Tetragonal CaAg2Ga2 from first principles

The starting structure is a calculated one from the Alexandria database (agm002203582).

Our DFT code relaxed the cell in PBEsol, with our DFT code's soft PAW datasets, plane waves to 420 eV, Gaussian smearing of 0.1 eV. That geometry also served for the hybrid HSE06 (our DFT code). A copy was also relaxed with the machine-learned potential SevenNet-0.

Computing times, on virtual CPUs of a shared AMD EPYC server
Method | k-points | One run
PBEsol (our DFT code) | 8×8×3 | 42 s on 1 CPU
r2SCAN (VASP) | 8×8×3 | not given
HSE06 (our DFT code) | 8×8×3 | 64 s on 8 CPUs
SevenNet-0 | n/a | under 1 s on 1 CPU
One run is the wall time to compute the 10-atom cell from scratch, at fixed geometry with those k-points, plus any analysis of its bands, orbitals and charges, which differs between methods.

PBEsol: This metal's shear constants change too much with the k-mesh or smearing to give. HSE06 tends to make a metal's bands too wide and its moments too large, so a GGA is often nearer to measurement. The density of states is a broadened average over interpolated bands, and can be 20% or more from the value at the Fermi level itself.

The crystal is tetragonal (P4/nmm). Its primitive cell in fractional coordinates:
a, b, c = 4.282, 4.282, 10.94 Å; α, β, γ = 90°, 90°, 90°
Ca 0.5 0 0.2495
Ca 0 0.5 0.7505
Ga 0 0 0.5
Ga 0.5 0.5 0.5
Ga 0.5 0 0.866
Ga 0 0.5 0.134
Ag 0 0 0
Ag 0.5 0.5 0
Ag 0.5 0 0.6372
Ag 0 0.5 0.3628

Property | PBEsol | HSE06 | SevenNet-0
Formation energy (eV/atom) | −0.305 | n/a | −0.310
Volume per atom (Å³) | 20.05 | n/a | 21.28
Bulk modulus (GPa) | 67 | n/a | 55
Density of states at E_F (states/eV per atom) | 0.45 | 0.37 | n/a
Highest phonon at Γ (cm⁻¹) | 213 | n/a | 205

It has no band gap in PBEsol. It has none in HSE06 either.

At 0 K, PBEsol finds no imaginary vibration at the zone centre.